Crystal record: MgAs2O6 (Cmmm)

MgAs2O6 was built from MgSb2O6 (P42/mnm) by replacing Sb by As, then rearranging the Mg and As atoms into a pattern of space group Cmmm.

How was it computed?
The geometry is from PBEsol (VASP, 520 eV cutoff) under symmetry constraints. Single-point runs followed with the hybrid PBE0@PBE (GPAW). Values from the machine-learned potential MACE-MPA-0 follow a separate relaxation.

Computing times, on virtual CPUs of a shared server
Method | k-points | One run
PBEsol (VASP) | 5×5×3 | not given
r2SCAN (VASP) | 5×5×3 | not given
PBE0@PBE (GPAW) | 3×3×1 | 1.8 min on 4 CPUs
MACE-MPA-0 | n/a | under 1 s on 1 CPU
One run is the wall time to compute the 18-atom cell from scratch, at fixed geometry with those k-points, plus any analysis of its bands, orbitals and charges, which differs between methods.

Where are the atoms?
{"space_group": "Cmmm (No. 65)", "abc_angstrom": [6.153, 6.54, 8.745], "angles": [90, 90, 90], "sites": [["O", "4j", 0, 0.1896, 0.5], ["O", "8n", 0, 0.1844, 0.1786], ["O", "4g", 0.281, 0, 0], ["O", "8o", 0.304, 0, 0.3466], ["Mg", "4l", 0, 0.5, 0.1628], ["As", "4k", 0, 0, 0.3302], ["As", "2a", 0, 0, 0], ["As", "2c", 0, 0.5, 0.5]]}

Mg has 6 O at 1.96 to 2.07 Å; As has 6 O at 1.73 to 2.03 Å.

What does the calculation predict?
Property | PBEsol | PBE0@PBE | MACE-MPA-0
Band gap (eV) | 0.22 | 2.68 | n/a
Formation energy (eV/atom) | −1.594 | n/a | −1.620
Volume per atom (Å³) | 9.77 | n/a | 10.16
Bulk modulus (GPa) | n/a | n/a | 146

The PBEsol gap is so narrow that the bands may be crossed or inverted.

What is known of its stability?
At 0 K, MACE-MPA-0 finds no imaginary vibration in a supercell of 72 atoms. In PBEsol another ordering, of space group P42/mnm, lies 36 meV/atom lower.